Relaxed structures: Ba4Mg2In2Si3Ge

A uniaxial stress strained Ba4Mg2In2Si3Ge along [001]. Positive strain is tensile. Indices refer to the conventional cell of the ordered crystal (Fmm2). The atoms and the rest of the lattice relaxed, so that the only stress is the imposed one.

Ba4Mg2In2Si3Ge (Fmm2), -1% uniaxial strain along [001], relaxed in PBEsol:
{"group": "Fmm2", "cell": {"a": 9.169, "b": 9.897, "c": 15.668}, "sites": [["Ba", "8b", 0.25, 0.25, 0.2486], ["Ba", "8c", 0, 0.2483, 0.0026], ["Ge", "4a", 0, 0, 0.1688], ["In", "8d", 0.2473, 0, 0.5804], ["Mg", "4a", 0, 0, 0.3371], ["Mg", "4a", 0, 0, 0.8349], ["Si", "4a", 0, 0, 0.6672], ["Si", "8d", 0.2494, 0, 0.9143]]}

Ba4Mg2In2Si3Ge (Fmm2), -0.5% uniaxial strain along [001], relaxed in PBEsol:
{"group": "Fmm2", "cell": {"a": 9.156, "b": 9.887, "c": 15.747}, "sites": [["Ba", "8b", 0.25, 0.25, 0.2483], ["Ba", "8c", 0, 0.2483, 0.0024], ["Ge", "4a", 0, 0, 0.1689], ["In", "8d", 0.2473, 0, 0.5804], ["Mg", "4a", 0, 0, 0.3371], ["Mg", "4a", 0, 0, 0.8349], ["Si", "4a", 0, 0, 0.6674], ["Si", "8d", 0.2494, 0, 0.9147]]}

Ba4Mg2In2Si3Ge (Fmm2), +0.5% uniaxial strain along [001], relaxed in PBEsol:
{"group": "Fmm2", "cell": {"a": 9.129, "b": 9.868, "c": 15.906}, "sites": [["Ba", "8b", 0.25, 0.25, 0.2478], ["Ba", "8c", 0, 0.2484, 0.002], ["Ge", "4a", 0, 0, 0.1692], ["In", "8d", 0.2473, 0, 0.5804], ["Mg", "4a", 0, 0, 0.337], ["Mg", "4a", 0, 0, 0.8349], ["Si", "4a", 0, 0, 0.6678], ["Si", "8d", 0.2495, 0, 0.9154]]}

Ba4Mg2In2Si3Ge (Fmm2), +1% uniaxial strain along [001], relaxed in PBEsol:
{"group": "Fmm2", "cell": {"a": 9.117, "b": 9.86, "c": 15.985}, "sites": [["Ba", "8b", 0.25, 0.25, 0.2475], ["Ba", "8c", 0, 0.2484, 0.0017], ["Ge", "4a", 0, 0, 0.1694], ["In", "8d", 0.2473, 0, 0.5804], ["Mg", "4a", 0, 0, 0.337], ["Mg", "4a", 0, 0, 0.8349], ["Si", "4a", 0, 0, 0.6679], ["Si", "8d", 0.2495, 0, 0.9157]]}

Ba4Mg2In2Si3Ge (Fmm2), +1% uniaxial strain along [001], other dimensions held, relaxed in PBEsol:
{"group": "Fmm2", "cell": {"a": 9.142, "b": 9.877, "c": 15.985}, "sites": [["Ba", "8b", 0.25, 0.25, 0.2475], ["Ba", "8c", 0, 0.2484, 0.0019], ["Ge", "4a", 0, 0, 0.1693], ["In", "8d", 0.2473, 0, 0.5804], ["Mg", "4a", 0, 0, 0.3371], ["Mg", "4a", 0, 0, 0.835], ["Si", "4a", 0, 0, 0.6678], ["Si", "8d", 0.2495, 0, 0.9156]]}
